Relaxed structures: Lu2Ti2O7

Hydrostatic pressure was applied to Lu2Ti2O7. The atoms and the lattice relaxed at each pressure.

Lu2Ti2O7 (Fd-3m), at 2 GPa, relaxed in PBEsol (VASP):
{"group": "Fd-3m", "origin": 2, "cell": {"a": 9.946}, "sites": [["Lu", "16d", 0, 0, 0.5], ["O", "8b", 0.125, 0.125, 0.625], ["O", "48f", 0.0828, 0.375, 0.375], ["Ti", "16c", 0, 0, 0]]}

Lu2Ti2O7 (Fd-3m), at 4 GPa, relaxed in PBEsol (VASP):
{"group": "Fd-3m", "origin": 2, "cell": {"a": 9.911}, "sites": [["Lu", "16d", 0, 0, 0.5], ["O", "8b", 0.125, 0.125, 0.625], ["O", "48f", 0.0831, 0.375, 0.375], ["Ti", "16c", 0, 0, 0]]}

Lu2Ti2O7 (Fd-3m), at 8 GPa, relaxed in PBEsol (VASP):
{"group": "Fd-3m", "origin": 2, "cell": {"a": 9.855}, "sites": [["Lu", "16d", 0, 0, 0.5], ["O", "8b", 0.125, 0.125, 0.625], ["O", "48f", 0.0835, 0.375, 0.375], ["Ti", "16c", 0, 0, 0]]}
